Computed properties of RhCu6 (R-3m)

The starting structure is a calculated one from the Alexandria database (agm005547701).

VASP relaxed the cell in r2SCAN, with PBE PAW potentials (Cu, Rh_pv), a 500 eV cutoff, Gaussian smearing of 0.1 eV. A copy was also relaxed with the machine-learned potential MACE-MPA-0 and BEEF-vdW (VASP).

Computing times, on virtual CPUs of a shared Intel Xeon server
Method | k-points | One run
r2SCAN (VASP) | 11×11×11 | not given
r2SCAN (GPAW) | 11×11×11 | 10 min on 8 CPUs
BEEF-vdW (VASP) | 11×11×11 | not given
SCAN (VASP) | 11×11×11 | not given
MACE-MPA-0 | n/a | under 1 s on 1 CPU
One run is the wall time to compute the 7-atom cell from scratch, at fixed geometry with those k-points, plus any analysis of its bands, orbitals and charges, which differs between methods.

A machine-learned potential finds that this structure, once disturbed, distorts and gains at least 31 meV per atom. BEEF-vdW is a GGA with nonlocal correlation for dispersion forces, fitted with surface chemistry in mind. The density of states is a broadened average over interpolated bands, and can be 20% or more from the value at the Fermi level itself.

The crystal is trigonal (R-3m). Its primitive cell in POSCAR format:
RhCu6
1.0
-4.0678 0 0
2.0339 -3.5228 0
2.0339 1.1743 5.827
Cu Rh
6 1
Direct
0.2883 0.1441 0.4324
0.7117 0.8559 0.5676
0.5632 0.2816 0.8448
0.4368 0.7184 0.1552
0.8538 0.4269 0.2807
0.1462 0.5731 0.7193
0 0 0

At 0 K, MACE-MPA-0 finds almost no stiffness against one strain. In r2SCAN it is unstable against its elements.

Property | r2SCAN | MACE-MPA-0 | BEEF-vdW
Formation energy (eV/atom) | 0.037 | 0.049 | 0.030
Volume per atom (Å³) | 11.93 | 12.44 | 12.72
Density of states at E_F (states/eV per atom) | 0.35 | n/a | 0.37

It has no band gap in r2SCAN, and the states at the Fermi level are mainly Cu d and Rh d. The tight-binding model GFN1-xTB disagrees on the volume per atom, giving 13.91 Å³.